Relaxed structures: Sc4FeCo3

The outermost plane of Co on both faces of a (100) film of Sc4FeCo3 was replaced by Ni, Ru or Ir. The film has 32 atoms in its cell. They relaxed, at the in-plane lattice that an earlier step gave it.

A (100) film of Sc4FeCo3, about 9 Å thick ({110} on the underlying cubic axes), spin-polarized, relaxed in PBEsol:
32
Lattice="4.3431 0 0 0 12.2494 0 0 0 19.5066" pbc="T T F"
Sc 0 1.558 6.435
Sc 0 4.587 6.435
Sc 0 7.663 6.435
Sc 0 10.692 6.435
Fe 2.172 6.125 6.539
Co 2.172 0 6.729
Co 2.172 3.182 6.695
Co 2.172 9.067 6.695
Fe 0 0 8.519
Co 0 3.07 8.583
Co 0 6.125 8.61
Co 0 9.179 8.583
Sc 2.172 1.539 8.666
Sc 2.172 4.602 8.723
Sc 2.172 7.648 8.723
Sc 2.172 10.711 8.666
Sc 0 1.523 10.783
Sc 0 4.586 10.84
Sc 0 7.664 10.84
Sc 0 10.727 10.783
Co 2.172 0 10.897
Co 2.172 3.054 10.924
Co 2.172 9.195 10.924
Fe 2.172 6.125 10.987
Co 0 2.942 12.812
Co 0 6.125 12.777
Co 0 9.307 12.812
Fe 0 0 12.968
Sc 2.172 1.538 13.071
Sc 2.172 4.567 13.072
Sc 2.172 7.682 13.072
Sc 2.172 10.711 13.071

A (100) film of Sc4FeCo3, about 9 Å thick ({110} on the underlying cubic axes), with Ni for the outermost Co, spin-polarized, relaxed in PBEsol:
32
Lattice="4.3431 0 0 0 12.2494 0 0 0 19.6367" pbc="T T F"
Sc 0 1.531 6.507
Sc 0 4.599 6.495
Sc 0 7.65 6.495
Sc 0 10.718 6.507
Fe 2.172 6.125 6.627
Ni 2.172 3.127 6.745
Ni 2.172 9.122 6.745
Ni 2.172 0 6.755
Fe 0 0 8.603
Co 0 3.062 8.627
Co 0 6.125 8.645
Co 0 9.188 8.627
Sc 2.172 1.532 8.756
Sc 2.172 4.607 8.789
Sc 2.172 7.642 8.789
Sc 2.172 10.717 8.756
Sc 0 1.517 10.848
Sc 0 10.732 10.848
Sc 0 4.593 10.88
Sc 0 7.657 10.88
Co 2.172 0 10.991
Co 2.172 3.063 11.01
Fe 2.172 6.125 11.033
Co 2.172 9.186 11.01
Ni 0 2.998 12.892
Ni 0 6.125 12.882
Ni 0 9.252 12.892
Fe 0 0 13.009
Sc 2.172 1.525 13.142
Sc 2.172 4.594 13.129
Sc 2.172 7.656 13.129
Sc 2.172 10.724 13.142

A (100) film of Sc4FeCo3, about 9 Å thick ({110} on the underlying cubic axes), with Ru for the outermost Co, spin-polarized, relaxed in PBEsol:
32
Lattice="4.3431 0 0 0 12.2494 0 0 0 19.6367" pbc="T T F"
Sc 0 1.556 6.454
Sc 0 4.594 6.459
Fe 2.172 6.125 6.545
Sc 0 7.655 6.459
Sc 0 10.693 6.454
Ru 2.172 0 6.59
Ru 2.172 3.16 6.591
Ru 2.172 9.09 6.591
Fe 0 0 8.633
Sc 2.172 1.537 8.735
Co 0 3.072 8.654
Co 0 6.125 8.68
Co 0 9.178 8.654
Sc 2.172 10.712 8.735
Sc 2.172 4.6 8.77
Sc 2.172 7.649 8.77
Sc 0 1.525 10.867
Sc 0 4.588 10.902
Sc 0 7.662 10.902
Sc 0 10.725 10.867
Co 2.172 0 10.957
Co 2.172 3.053 10.983
Fe 2.172 6.125 11.004
Co 2.172 9.196 10.983
Ru 0 2.965 13.046
Ru 0 6.125 13.047
Ru 0 9.285 13.046
Fe 0 0 13.092
Sc 2.172 1.53 13.178
Sc 2.172 4.569 13.183
Sc 2.172 7.681 13.183
Sc 2.172 10.719 13.178

A (100) film of Sc4FeCo3, about 9 Å thick ({110} on the underlying cubic axes), with Ir for the outermost Co, spin-polarized, relaxed in PBEsol:
32
Lattice="4.3431 0 0 0 12.2494 0 0 0 19.6367" pbc="T T F"
Sc 0 1.56 6.392
Sc 0 4.612 6.445
Sc 0 7.638 6.445
Sc 0 10.689 6.392
Fe 2.172 6.125 6.549
Ir 2.172 0 6.601
Ir 2.172 3.143 6.612
Ir 2.172 9.106 6.612
Fe 0 0 8.637
Sc 2.172 1.532 8.74
Co 0 3.065 8.655
Co 0 6.125 8.662
Co 0 9.184 8.655
Sc 2.172 10.718 8.74
Sc 2.172 4.604 8.785
Sc 2.172 7.645 8.785
Sc 0 1.52 10.852
Sc 0 4.593 10.897
Sc 0 7.656 10.897
Sc 0 10.729 10.852
Co 2.172 0 10.975
Co 2.172 3.06 10.982
Fe 2.172 6.125 11
Co 2.172 9.19 10.982
Ir 0 2.981 13.024
Ir 0 6.125 13.036
Ir 0 9.268 13.024
Fe 0 0 13.088
Sc 2.172 1.513 13.192
Sc 2.172 4.565 13.244
Sc 2.172 7.685 13.244
Sc 2.172 10.736 13.192
